Relaxed structures: ZrSi2O6

Hydrostatic pressure was applied to ZrSi2O6. The atoms and the lattice relaxed at each pressure.

ZrSi2O6 (C222), at 1.5 GPa, relaxed in r2SCAN (our DFT code):
{"group": "C222", "cell": {"a": 5.142, "b": 9.842, "c": 5.973}, "sites": [["O", "4g", 0, 0.2252, 0], ["O", "8l", 0.2111, 0.3827, 0.689], ["Si", "4k", 0.25, 0.25, 0.844], ["Zr", "2c", 0, 0.5, 0.5]]}

ZrSi2O6 (C222), at 1.5 GPa, relaxed in PBEsol (GPAW):
{"group": "C222", "cell": {"a": 5.182, "b": 9.843, "c": 5.996}, "sites": [["O", "4g", 0, 0.2218, 0], ["O", "8l", 0.2078, 0.3837, 0.6874], ["Si", "4k", 0.25, 0.25, 0.8433], ["Zr", "2c", 0, 0.5, 0.5]]}

ZrSi2O6 (C222), at 3 GPa, relaxed in r2SCAN (our DFT code):
{"group": "C222", "cell": {"a": 5.123, "b": 9.771, "c": 5.952}, "sites": [["O", "4g", 0, 0.2263, 0], ["O", "8l", 0.2153, 0.3836, 0.6883], ["Si", "4k", 0.25, 0.25, 0.8433], ["Zr", "2c", 0, 0.5, 0.5]]}

ZrSi2O6 (C222), at 3 GPa, relaxed in PBEsol (GPAW):
{"group": "C222", "cell": {"a": 5.159, "b": 9.774, "c": 5.976}, "sites": [["O", "4g", 0, 0.2222, 0], ["O", "8l", 0.2117, 0.3847, 0.6868], ["Si", "4k", 0.25, 0.25, 0.8428], ["Zr", "2c", 0, 0.5, 0.5]]}

ZrSi2O6 (C222), at 4.5 GPa, relaxed in r2SCAN (our DFT code):
{"group": "C222", "cell": {"a": 5.106, "b": 9.692, "c": 5.933}, "sites": [["O", "4g", 0, 0.2278, 0], ["O", "8l", 0.2201, 0.3848, 0.6875], ["Si", "4k", 0.25, 0.25, 0.8427], ["Zr", "2c", 0, 0.5, 0.5]]}

ZrSi2O6 (C222), at 4.5 GPa, relaxed in PBEsol (GPAW):
{"group": "C222", "cell": {"a": 5.139, "b": 9.695, "c": 5.959}, "sites": [["O", "4g", 0, 0.2232, 0], ["O", "8l", 0.2161, 0.3858, 0.6861], ["Si", "4k", 0.25, 0.25, 0.8421], ["Zr", "2c", 0, 0.5, 0.5]]}

ZrSi2O6 (C222), at 6 GPa, relaxed in r2SCAN (our DFT code):
{"group": "C222", "cell": {"a": 5.091, "b": 9.6, "c": 5.913}, "sites": [["O", "4g", 0, 0.2302, 0], ["O", "8l", 0.2255, 0.3861, 0.6866], ["Si", "4k", 0.25, 0.25, 0.8419], ["Zr", "2c", 0, 0.5, 0.5]]}

ZrSi2O6 (C222), at 6 GPa, relaxed in PBEsol (GPAW):
{"group": "C222", "cell": {"a": 5.12, "b": 9.605, "c": 5.944}, "sites": [["O", "4g", 0, 0.2247, 0], ["O", "8l", 0.221, 0.387, 0.6853], ["Si", "4k", 0.25, 0.25, 0.8415], ["Zr", "2c", 0, 0.5, 0.5]]}
